Crystal record: LaPtPdGa2 (P4/nmm)

The starting structure is a calculated one from the Open Quantum Materials Database.

We optimised the atoms and lattice with plane-wave r2SCAN in our DFT code, keeping the symmetry. We then ran the hybrid HSE06 (our DFT code) on the result. For comparison we relaxed it with PBEsol (our DFT code) and the machine-learned potential PET-OMat-S.

Computing times, on virtual CPUs of a shared AMD EPYC server
Method | k-points | One run
r2SCAN (our DFT code) | 8×8×3 | 47 s on 1 CPU
r2SCAN (VASP) | 8×8×3 | not given
PBEsol (our DFT code) | 8×8×3 | 38 s on 1 CPU
r2SCAN+SOC (our DFT code) | 8×8×3 | 2.1 min on 2 CPUs
mBEEF (VASP) | 8×8×3 | not given
HSE06 (our DFT code) | 8×8×3 | 56 s on 8 CPUs
HSE12s (our DFT code) | 8×8×3 | 72 s on 8 CPUs
PET-OMat-S | n/a | under 1 s on 1 CPU
PBEsol+DMFT (w2dynamics) | 8×8×4 | not given
One run is the wall time to compute the 10-atom cell from scratch, at fixed geometry with those k-points, plus any analysis of its bands, orbitals and charges, which differs between methods. DMFT's k-points and times are for primitive cells, which can have fewer atoms, and one run covers its bands and all the iterations of its loop.

HSE06 tends to make a metal's bands too wide and its moments too large, so a GGA is often nearer to measurement. The density of states is a broadened average over interpolated bands, and can be 20% or more from the value at the Fermi level itself.

The crystal is tetragonal, P4/nmm (No. 129, origin choice 1), with a = 4.423 Å, c = 10.009 Å. Its sites are Ga 2b (0, 0, 1/2), 2c (0, 1/2, 0.1217); Pd 2a (0, 0, 0); La 2c (1/2, 0, 0.2528); Pt 2c (0, 1/2, 0.3701).

Property | r2SCAN | HSE06 | PBEsol | PET-OMat-S
Formation energy (eV/atom) | −1.003 | n/a | −0.928 | −0.927
Volume per atom (Å³) | 19.58 | n/a | 19.11 | 19.96
Bulk modulus (GPa) | n/a | n/a | n/a | 105
Density of states at E_F (states/eV per atom) | 0.65 | 0.57 | 0.76 | n/a
Highest phonon at Γ (cm⁻¹) | n/a | n/a | 221 | 211

It has no band gap in r2SCAN. It has none in HSE06 or HSE12s either. Dynamical mean-field theory (PBEsol+DMFT in w2dynamics; U = 5.1 eV and J = 0.7 eV on Pd d; no 4f states) describes the paramagnet at 600 K. Such results depend on U and J. The paramagnet is a Fermi liquid. It has a mass enhancement of 1.0 and no large unscreened d moment.

At 0 K, PBEsol finds almost no stiffness against one strain.